Relaxed structures: CdSnSb2

Biaxial strain was applied to CdSnSb2 in the (0001) plane. Positive strain is tensile. Indices refer to the conventional cell of the ordered crystal (R3m). The atoms and the rest of the lattice relaxed, so that the only stress is the imposed one.

CdSnSb2 (R3m), -1.5% biaxial strain in the (0001) plane, relaxed in PBEsol (VASP):
{"group": "R3m", "cell": {"a": 4.553, "c": 22.578}, "sites": [["Cd", "3a", 0, 0, 0.3681], ["Sb", "3a", 0, 0, 0.0051], ["Sb", "3a", 0, 0, 0.495], ["Sn", "3a", 0, 0, 0.8818]]}

CdSnSb2 (R3m), -3% biaxial strain in the (0001) plane, relaxed in PBEsol (VASP):
{"group": "R3m", "cell": {"a": 4.484, "c": 22.888}, "sites": [["Cd", "3a", 0, 0, 0.37], ["Sb", "3a", 0, 0, 0.0034], ["Sb", "3a", 0, 0, 0.4945], ["Sn", "3a", 0, 0, 0.882]]}

CdSnSb2 (R3m), -4.5% biaxial strain in the (0001) plane, relaxed in PBEsol (VASP):
{"group": "R3m", "cell": {"a": 4.414, "c": 23.222}, "sites": [["Cd", "3a", 0, 0, 0.3719], ["Sb", "3a", 0, 0, 0.0018], ["Sb", "3a", 0, 0, 0.494], ["Sn", "3a", 0, 0, 0.8823]]}

CdSnSb2 (R3m), -4.5% biaxial strain in the (0001) plane, other dimensions held, relaxed in PBEsol (VASP):
{"group": "R3m", "cell": {"a": 4.414, "c": 22.288}, "sites": [["Cd", "3a", 0, 0, 0.3697], ["Sb", "3a", 0, 0, 0.0043], ["Sb", "3a", 0, 0, 0.494], ["Sn", "3a", 0, 0, 0.8819]]}
